Relaxed structures: MgCoNi2C

One point defect at a time was put into MgCoNi2C: Co-on-Mg antisite; Co vacancy; Ni vacancy. The perfect cell has 30 atoms. Its lattice was held, and the atoms relaxed.

A neutral Co-on-Mg antisite in MgCoNi2C (P4/mmm), 30-atom cell, spin-polarized, relaxed in PBEsol:
{"group": "C2/m", "cell": {"a": 10.571, "b": 7.583, "c": 8.283, "beta": 106.92}, "sites": [["C", "4e", 0.25, 0.25, 0], ["C", "8j", 0.0841, 0.251, 0.3338], ["Co", "2a", 0, 0, 0], ["Co", "4h", 0, 0.2496, 0.5], ["Co", "8j", 0.1548, 0.2339, 0.1549], ["Mg", "2b", 0, 0.5, 0], ["Mg", "4i", 0.1683, 0.5, 0.6696], ["Mg", "4i", 0.1718, 0, 0.6643], ["Ni", "4f", 0.25, 0.25, 0.5], ["Ni", "4i", 0.0761, 0, 0.3248], ["Ni", "4i", 0.0799, 0.5, 0.3339], ["Ni", "4i", 0.2406, 0, 0.9936], ["Ni", "8j", 0.0834, 0.2397, 0.8345]]}

A neutral Co vacancy in MgCoNi2C (P4/mmm), 30-atom cell, relaxed in PBEsol:
{"group": "C2/m", "cell": {"a": 10.571, "b": 7.583, "c": 8.283, "beta": 106.92}, "sites": [["C", "4i", 0.0799, 0.5, 0.3397], ["C", "4i", 0.0853, 0, 0.3337], ["C", "4i", 0.2475, 0.5, 0.0001], ["Co", "2c", 0, 0, 0.5], ["Co", "4i", 0.1722, 0, 0.1681], ["Co", "4i", 0.1752, 0.5, 0.1763], ["Mg", "4g", 0, 0.2429, 0], ["Mg", "8j", 0.1485, 0.269, 0.6574], ["Ni", "4e", 0.25, 0.25, 0], ["Ni", "4i", 0.0724, 0.5, 0.8459], ["Ni", "4i", 0.0823, 0, 0.8316], ["Ni", "4i", 0.2477, 0, 0.5083], ["Ni", "8j", 0.0973, 0.2524, 0.3292]]}

A neutral Ni vacancy in MgCoNi2C (P4/mmm), 30-atom cell, relaxed in PBEsol:
{"group": "C2/m", "cell": {"a": 10.571, "b": 7.583, "c": 8.283, "beta": 106.92}, "sites": [["C", "2a", 0, 0, 0], ["C", "2b", 0, 0.5, 0], ["C", "4i", 0.1572, 0.5, 0.6575], ["C", "4i", 0.1671, 0, 0.6636], ["Co", "4i", 0.0868, 0, 0.835], ["Co", "4i", 0.0962, 0.5, 0.8431], ["Co", "4i", 0.2419, 0, 0.4892], ["Mg", "4e", 0.25, 0.25, 0], ["Mg", "8j", 0.0725, 0.2688, 0.3434], ["Ni", "2c", 0, 0, 0.5], ["Ni", "4g", 0, 0.2504, 0], ["Ni", "4i", 0.1636, 0, 0.1709], ["Ni", "4i", 0.164, 0.5, 0.1712], ["Ni", "8j", 0.1784, 0.2516, 0.6713]]}
